Crystal record: ZrGe2O6 (Cm)

ZrGe2O6 was derived from ZrTi2O6 (Cm) by replacing Ti by Ge.

Method
Structure relaxed by r2SCAN in our DFT code. Also run on that structure: the hybrid HSE06 (our DFT code). Relaxed separately: PBEsol (our DFT code) and OFR2 (VASP).

Computing times, on virtual CPUs of a shared AMD EPYC server
Method | k-points | One run
r2SCAN (our DFT code) | 8×8×5 | 91 s on 1 CPU
PBEsol (our DFT code) | 8×8×5 | 53 s on 1 CPU
OFR2 (VASP) | 8×8×5 | not given
HSE06 (our DFT code) | 5×5×3 | 55 s on 1 CPU
r2SCANh (our DFT code) | 5×5×3 | 78 s on 1 CPU
HSE06+BSE (VASP) | 7×7×4 | not given
One run is the wall time to compute the 9-atom cell from scratch, at fixed geometry with those k-points, plus any analysis of its bands, orbitals and charges, which differs between methods. The time of a method with +BSE in its name includes its semilocal bands and screening, but not the run whose gap it borrows.

A machine-learned potential finds that this structure, once disturbed, distorts and gains at least 20 meV per atom. OFR2 is an orbital-free form of r2SCAN, made for metals, which takes the density's Laplacian in place of the kinetic energy density. OFR2 typically makes a semiconductor's gap 1.0 eV too narrow.

Structure
The crystal is monoclinic (Cm). Its primitive cell in extended XYZ format, in Å:
9
Lattice="4.7637 -1.7969 -0.0616 4.7637 1.7969 -0.0616 -3.1768 0 5.7777" pbc="T T T"
O 1.224 0 2.106
O 0.375 0 4.916
O 5.702 0 0.338
O 4.759 0 3.067
O 8.197 0 1.455
O 7.329 0 3.706
Ge -0.439 0 3.298
Ge 6.453 0 2.015
Zr 6.242 0 5.537

Zr has 6 O at 2.09 to 2.22 Å; Ge has 6 O at 1.81 to 2.05 Å.

Stability
At 0 K, r2SCAN finds no imaginary vibration at the zone centre. The machine-learned potential MACE-MPA-0 relaxes the crystal into a higher symmetry, or very nearly so.

Properties
Band gap (eV): r2SCAN gives 4.40, HSE06 gives 5.61, PBEsol gives 3.78, OFR2 gives 3.85
Formation energy (eV/atom): r2SCAN gives −2.390, PBEsol gives −2.268, OFR2 gives −2.265
Volume per atom (Å³): r2SCAN gives 10.91, PBEsol gives 10.95, OFR2 gives 10.95
Mean static permittivity: r2SCAN gives 42.9, PBEsol gives 32.5
Bulk modulus (GPa): PBEsol gives 189
Long-wavelength refractive index: r2SCAN gives 2.04, PBEsol gives 2.14
Shear modulus (GPa): PBEsol gives 88
Debye temperature from elasticity (K): PBEsol gives 592
Highest TO phonon at Γ (cm⁻¹): r2SCAN gives 863, PBEsol gives 819

In r2SCAN the valence edge is mainly O p; the conduction edge is mainly Zr d and Ge s. Excitons were added by the Bethe-Salpeter equation (HSE06+BSE, in VASP), on PBEsol bands moved rigidly to the gap of HSE06. In tests, such excitons' binding energies lay up to 35% above those of published calculations. The ions are held still. In a polar crystal their screening weakens the real binding, at times severalfold if it is well under 1 eV. The equation's k-mesh and limited bands can put its refractive index 5% off, or 10% near the absorption edge. HSE06's gap is often 1 to 3 eV too narrow in a wide-gap crystal, and about 1 eV in a thin film, which puts the excitons too low by as much, and an index up to 15% too high. In HSE06+BSE, the lowest direct exciton's binding energy is 0.73 eV, the lowest bright exciton's energy is 4.95 eV and the mean refractive index at 589 nm is 2.12. The binding energy counts from the smallest direct gap, and that exciton is bright.